Relaxed structures: NbRhCo4

One point defect at a time was put into NbRhCo4: Rh-on-Nb antisite; Co-on-Rh antisite; H interstitial. The perfect cell has 24 atoms. Its lattice was held, and the atoms relaxed.

NbRhCo4 (F-43m), spin-polarized, relaxed in PBEsol:
{"group": "F-43m", "cell": {"a": 6.596}, "sites": [["Co", "16e", 0.1245, 0.1245, 0.6245], ["Nb", "4a", 0, 0, 0], ["Rh", "4c", 0.25, 0.25, 0.25]]}

A neutral Rh-on-Nb antisite in NbRhCo4 (F-43m), 24-atom cell, spin-polarized, relaxed in PBEsol:
{"group": "P-43m", "cell": {"a": 6.596}, "sites": [["Co", "4e", 0.3757, 0.3757, 0.6243], ["Co", "12i", 0.1236, 0.1236, 0.6271], ["Nb", "3c", 0, 0.5, 0.5], ["Rh", "1a", 0, 0, 0], ["Rh", "4e", 0.2504, 0.2504, 0.2504]]}

A neutral Co-on-Rh antisite in NbRhCo4 (F-43m), 24-atom cell, spin-polarized, relaxed in PBEsol:
{"group": "P-43m", "cell": {"a": 6.596}, "sites": [["Co", "1a", 0, 0, 0], ["Co", "4e", 0.3743, 0.3743, 0.3743], ["Co", "12i", 0.1242, 0.1242, 0.3718], ["Nb", "4e", 0.2506, 0.2506, 0.7494], ["Rh", "3c", 0, 0.5, 0.5]]}

A neutral H interstitial in NbRhCo4 (F-43m), 24-atom cell, spin-polarized, relaxed in PBEsol:
25
Lattice="0 -6.596 0 -6.596 0 0 0 0 -6.596" pbc="T T T"
Nb -0.002 -6.584 -6.588
Nb -3.31 -3.296 -6.588
Co -4.128 -5.766 -5.779
Co -5.783 -4.111 -5.782
Co -0.812 -2.486 -5.756
Co -2.496 -0.802 -5.764
Rh -1.662 -4.939 -4.953
Rh -4.955 -1.636 -4.953
Co -2.518 -2.522 -4.192
Co -0.776 -0.78 -4.192
Co -5.781 -5.748 -4.109
Co -4.146 -4.113 -4.109
Nb -3.343 -6.551 -3.306
Nb -0.003 -3.295 -3.294
H -1.918 -1.38 -3.164
Co -0.827 -5.765 -2.481
Co -2.491 -4.116 -2.485
Co -4.129 -2.471 -2.481
Co -5.778 -0.807 -2.485
Rh -4.959 -4.935 -1.652
Rh -1.643 -1.655 -1.501
Co -2.488 -5.764 -0.822
Co -0.829 -4.114 -0.826
Co -5.779 -2.469 -0.826
Co -4.13 -0.81 -0.822
